Crystal record: NaGaSe2 (P-3m1)

This crystal was built from NaAlSe2 (P-3m1) by replacing Al by Ga.

The geometry is from r2SCAN (VASP, 450 eV cutoff) under symmetry constraints. Values from the hybrid HSE06 (VASP) and PBEsol (VASP) follow a separate relaxation.

Computing times, on virtual CPUs of a shared AMD EPYC server
Method | k-points | One run
r2SCAN (VASP) | 9×9×4 | not given
PBEsol (VASP) | 9×9×4 | not given
MS2 (GPAW) | 9×9×4 | 1.7 min on 2 CPUs
DSH (VASP) | 5×5×3 | not given
HSE06 (VASP) | 6×6×3 | not given
One run is the wall time to compute the 4-atom cell from scratch, at fixed geometry with those k-points, plus any analysis of its bands, orbitals and charges, which differs between methods. One run of DSH (VASP) leaves out the run for its permittivity. Semilocal runs correct the energies, forces and stresses of HSE06 (VASP) for a coarse k-mesh, and a single run's time leaves them out.

For the thermal conductivity, force constants were fitted to randomly displaced supercells, with k-meshes of their own, for the phonons' Boltzmann equation with three-phonon, four-phonon and isotope scattering. The crystal is perfect, ordered and at its 0 K volume, and conduction and scattering by electrons are left out. With r2SCAN or PBEsol, half of about 90 measured crystals came within a fifth and nine in ten within a factor of 2, not counting the softest and most anharmonic, for which no value is given. Heat that tunnels between modes is added, by Wigner's formula. Where no program gave Born charges under r2SCAN, PBEsol's were used, which in eleven tests changed a value by up to 4%. A learned potential lacks long-range dipole forces, and is typically 10 to 25% from DFT. The HSE06 k-mesh is coarse, which can put its gap about 0.05 eV off.

The crystal is trigonal (P-3m1). Its primitive cell in extended XYZ format, in Å:
4
Lattice="3.7864 0 0 -1.8932 3.2791 0 0 0 6.9243" pbc="T T T"
Na 0 0 0
Ga 0 0 3.462
Se 0 2.186 2.025
Se 1.893 1.093 4.9

Property | r2SCAN | HSE06 | PBEsol
Band gap (eV) | 1.20 | 1.66 | 0.79
Formation energy (eV/atom) | −0.881 | −0.838 | −0.734
Volume per atom (Å³) | 21.49 | 21.60 | 21.37
Mean lattice thermal conductivity at 300 K (W/(m K)) | 1.82 | n/a | n/a
Bulk modulus (GPa) | n/a | n/a | 48

In r2SCAN the gap is indirect; the valence edge is mainly Se p; the conduction edge is mainly Ga s and Se p.

At 0 K, PBEsol finds no imaginary vibration at the zone centre.